Dy2Pt5Si2 (P4/mmm)

This crystal was modelled from Y2Pt5Si2 (P4/mmm) by replacing Y by Dy.

How was it computed?
Structure relaxed by PBEsol in our DFT code. Also run on that structure: all-electron WC (FLEUR). Relaxed separately: the machine-learned potential PET-OMat-S and r2SCAN (our DFT code).

Computing times, on virtual CPUs of a shared AMD EPYC server
Method | k-points | One run
PBEsol (our DFT code) | 7×7×4 | 2.4 min on 2 CPUs
WC (FLEUR) | 7×7×4 | not given
r2SCAN (our DFT code) | 7×7×4 | 2 min on 2 CPUs
PET-OMat-S | n/a | under 1 s on 1 CPU
One run is the wall time to compute the 9-atom cell from scratch, at fixed geometry with those k-points, plus any analysis of its bands, orbitals and charges, which differs between methods.

In a related crystal, the density of states at E_F still moved on a denser k-mesh. PBEsol: Without U the 4f levels lie too near the Fermi level. r2SCAN: Without U the 4f levels lie too near the Fermi level. WC: The open 4f shell is treated as ordinary bands, which puts it at or too near the Fermi level, so gaps aren't realistic. The density of states is a broadened average over interpolated bands, and can be 20% or more from the value at the Fermi level itself. The spins were started parallel, and another order may lie lower.

Where are the atoms?
The crystal is tetragonal, P4/mmm (No. 123), with a = 4.113 Å, c = 8.951 Å. Its sites are Si 2h (1/2, 1/2, 0.369); Dy 1a (0, 0, 0), 1b (0, 0, 1/2); Pt 1c (1/2, 1/2, 0), 4i (0, 1/2, 0.233).

What does the calculation predict?
Property | PBEsol | PET-OMat-S | r2SCAN | WC
Formation energy (eV/atom) | −1.086 | −1.108 | −1.126 | n/a
Spin moment per atom (μB) | 1.07 | n/a | 1.07 | 1.08
Volume per atom (Å³) | 16.82 | 17.39 | 17.24 | n/a
Bulk modulus (GPa) | n/a | 156 | n/a | n/a
Density of states at E_F (states/eV per atom) | 1.89 | n/a | 1.12 | 4.19

It has no band gap in PBEsol, and the states at the Fermi level are mainly Dy f. The hybrid HSEsol in our DFT code has no result, as its electronic state failed the program's own checks.

What is known of its stability?
At 0 K, PET-OMat-S finds no imaginary vibration in a supercell of 36 atoms.